Relaxed structures: BeO

Biaxial strain was applied to BeO in the (001) plane. Positive strain is tensile. The atoms and the rest of the lattice relaxed, so that the only stress is the imposed one.

BeO (P42/mnm), -1.2% biaxial strain in the (001) plane, relaxed in r2SCAN (VASP):
{"group": "P4_2/mnm", "cell": {"a": 4.557, "c": 2.701}, "sites": [["Be", "4f", 0.174, 0.174, 0], ["O", "4g", 0.1902, 0.8098, 0]]}

BeO (P42/mnm), -1.2% biaxial strain in the (001) plane, relaxed in PBEsol (Quantum ESPRESSO):
{"group": "P4_2/mnm", "cell": {"a": 4.556, "c": 2.707}, "sites": [["Be", "4f", 0.1736, 0.1736, 0], ["O", "4g", 0.1901, 0.8099, 0]]}

BeO (P42/mnm), -1.2% biaxial strain in the (001) plane, relaxed in r2SCAN+rVV10 (VASP):
{"group": "P4_2/mnm", "cell": {"a": 4.549, "c": 2.7}, "sites": [["Be", "4f", 0.174, 0.174, 0], ["O", "4g", 0.1903, 0.8097, 0]]}

BeO (P42/mnm), +1.2% biaxial strain in the (001) plane, relaxed in r2SCAN (VASP):
{"group": "P4_2/mnm", "cell": {"a": 4.667, "c": 2.672}, "sites": [["Be", "4f", 0.1736, 0.1736, 0], ["O", "4g", 0.1878, 0.8122, 0]]}

BeO (P42/mnm), +1.2% biaxial strain in the (001) plane, relaxed in PBEsol (Quantum ESPRESSO):
{"group": "P4_2/mnm", "cell": {"a": 4.666, "c": 2.674}, "sites": [["Be", "4f", 0.1731, 0.1731, 0], ["O", "4g", 0.1875, 0.8125, 0]]}

BeO (P42/mnm), +1.2% biaxial strain in the (001) plane, relaxed in r2SCAN+rVV10 (VASP):
{"group": "P4_2/mnm", "cell": {"a": 4.659, "c": 2.669}, "sites": [["Be", "4f", 0.1736, 0.1736, 0], ["O", "4g", 0.1879, 0.8121, 0]]}

BeO (P42/mnm), +2.4% biaxial strain in the (001) plane, relaxed in r2SCAN (VASP):
{"group": "P4_2/mnm", "cell": {"a": 4.723, "c": 2.659}, "sites": [["Be", "4f", 0.1736, 0.1736, 0], ["O", "4g", 0.1868, 0.8132, 0]]}

BeO (P42/mnm), +2.4% biaxial strain in the (001) plane, relaxed in PBEsol (Quantum ESPRESSO):
{"group": "P4_2/mnm", "cell": {"a": 4.722, "c": 2.661}, "sites": [["Be", "4f", 0.173, 0.173, 0], ["O", "4g", 0.1864, 0.8136, 0]]}

BeO (P42/mnm), +2.4% biaxial strain in the (001) plane, relaxed in r2SCAN+rVV10 (VASP):
{"group": "P4_2/mnm", "cell": {"a": 4.715, "c": 2.657}, "sites": [["Be", "4f", 0.1736, 0.1736, 0], ["O", "4g", 0.1869, 0.8131, 0]]}

BeO (P42/mnm), +2.4% biaxial strain in the (001) plane, other dimensions held, relaxed in r2SCAN (VASP):
{"group": "P4_2/mnm", "cell": {"a": 4.723, "c": 2.686}, "sites": [["Be", "4f", 0.1738, 0.1738, 0], ["O", "4g", 0.1872, 0.8128, 0]]}

BeO (P42/mnm), +2.4% biaxial strain in the (001) plane, other dimensions held, relaxed in PBEsol (Quantum ESPRESSO):
{"group": "P4_2/mnm", "cell": {"a": 4.722, "c": 2.69}, "sites": [["Be", "4f", 0.1733, 0.1733, 0], ["O", "4g", 0.1869, 0.8131, 0]]}

BeO (P42/mnm), +2.4% biaxial strain in the (001) plane, other dimensions held, relaxed in r2SCAN+rVV10 (VASP):
{"group": "P4_2/mnm", "cell": {"a": 4.715, "c": 2.684}, "sites": [["Be", "4f", 0.1738, 0.1738, 0], ["O", "4g", 0.1873, 0.8127, 0]]}
